Relaxed structures: CdI2

Sheets with different numbers of (0001) layers were taken from layered CdI2, stacked as in the bulk. Each sheet stands free in vacuum, and its atoms and in-plane lattice relaxed.

CdI2 (P63mc), relaxed in HSE06+D3 (VASP):
{"group": "P6_3mc", "cell": {"a": 4.275, "c": 56.438}, "sites": [["Cd", "2b", "1/3", "2/3", 0], ["Cd", "2b", "1/3", "2/3", 0.125], ["Cd", "2b", "1/3", "2/3", 0.375], ["Cd", "2b", "1/3", "2/3", 0.75], ["I", "2a", 0, 0, 0.0303], ["I", "2a", 0, 0, 0.1552], ["I", "2a", 0, 0, 0.2802], ["I", "2a", 0, 0, 0.4053], ["I", "2b", "1/3", "2/3", 0.2198], ["I", "2b", "1/3", "2/3", 0.4698], ["I", "2b", "1/3", "2/3", 0.5947], ["I", "2b", "1/3", "2/3", 0.8448]]}

CdI2 (P63mc), relaxed in LDA (CP2K):
{"group": "P6_3mc", "cell": {"a": 4.201, "c": 53.73}, "sites": [["Cd", "2b", "1/3", "2/3", 0], ["Cd", "2b", "1/3", "2/3", 0.125], ["Cd", "2b", "1/3", "2/3", 0.375], ["Cd", "2b", "1/3", "2/3", 0.75], ["I", "2a", 0, 0, 0.0318], ["I", "2a", 0, 0, 0.1567], ["I", "2a", 0, 0, 0.2818], ["I", "2a", 0, 0, 0.4068], ["I", "2b", "1/3", "2/3", 0.2183], ["I", "2b", "1/3", "2/3", 0.4683], ["I", "2b", "1/3", "2/3", 0.5932], ["I", "2b", "1/3", "2/3", 0.8433]]}

A sheet of CdI2 (P63mc), 1 layer, relaxed in HSE06+D3 (VASP):
3
Lattice="4.2742 0 0 -2.1371 3.7015 0 0 0 16.499" pbc="T T F"
I 0 2.468 6.535
Cd 2.137 1.234 8.249
I 0 0 9.964

A sheet of CdI2 (P63mc), 1 layer, relaxed in rVV10 (our DFT code):
3
Lattice="4.3024 0 0 -2.1512 3.726 0 0 0 16.499" pbc="T T F"
I 0 2.484 6.492
Cd 2.151 1.242 8.249
I 0 0 10.006

A sheet of CdI2 (P63mc), 1 layer, relaxed in LDA (CP2K):
3
Lattice="4.1879 0 0 -2.0939 3.6268 0 0 0 16.499" pbc="T T F"
I 0 2.418 6.539
Cd 2.094 1.209 8.249
I 0 0 9.96

A sheet of CdI2 (P63mc), 2 layers, relaxed in HSE06+D3 (VASP):
6
Lattice="4.2769 0 0 -2.1384 3.7039 0 0 0 23.3027" pbc="T T F"
I 0 2.469 6.431
Cd 2.138 1.235 8.143
I 0 0 9.848
I 0 2.469 13.454
Cd 2.138 1.235 15.159
I 0 0 16.871

A sheet of CdI2 (P63mc), 2 layers, relaxed in rVV10 (our DFT code):
6
Lattice="4.3064 0 0 -2.1532 3.7294 0 0 0 23.3027" pbc="T T F"
I 0 2.486 6.476
Cd 2.153 1.243 8.231
I 0 0 9.986
I 0 2.486 13.316
Cd 2.153 1.243 15.07
I 0 0 16.825

A sheet of CdI2 (P63mc), 2 layers, relaxed in LDA (CP2K):
6
Lattice="4.1938 0 0 -2.0969 3.6319 0 0 0 23.3027" pbc="T T F"
I 0 2.421 6.583
Cd 2.097 1.211 8.291
I 0 0 10
I 0 2.421 13.302
Cd 2.097 1.211 15.011
I 0 0 16.718

A sheet of CdI2 (P63mc), 3 layers, relaxed in HSE06+D3 (VASP):
9
Lattice="4.2796 0 0 -2.1398 3.7062 0 0 0 30.1125" pbc="T T F"
I 0 2.471 6.299
Cd 2.14 1.235 8.01
I 0 0 9.714
I 0 2.471 13.349
Cd 2.14 1.235 15.052
I 0 0 16.755
I 2.14 1.235 20.398
Cd 0 2.471 22.102
I 0 0 23.813

A sheet of CdI2 (P63mc), 3 layers, relaxed in rVV10 (our DFT code):
9
Lattice="4.306 0 0 -2.153 3.7291 0 0 0 30.1125" pbc="T T F"
I 0 2.486 6.467
Cd 2.153 1.243 8.222
I 0 0 9.977
I 0 2.486 13.298
Cd 2.153 1.243 15.051
I 0 0 16.806
I 2.153 1.243 20.135
Cd 0 2.486 21.89
I 0 0 23.645

A sheet of CdI2 (P63mc), 3 layers, relaxed in LDA (CP2K):
9
Lattice="4.1956 0 0 -2.0978 3.6335 0 0 0 30.1125" pbc="T T F"
I 0 2.422 6.629
Cd 2.098 1.211 8.335
I 0 0 10.044
I 0 2.422 13.344
Cd 2.098 1.211 15.052
I 0 0 16.761
I 2.098 1.211 20.067
Cd 0 2.422 21.776
I 0 0 23.483
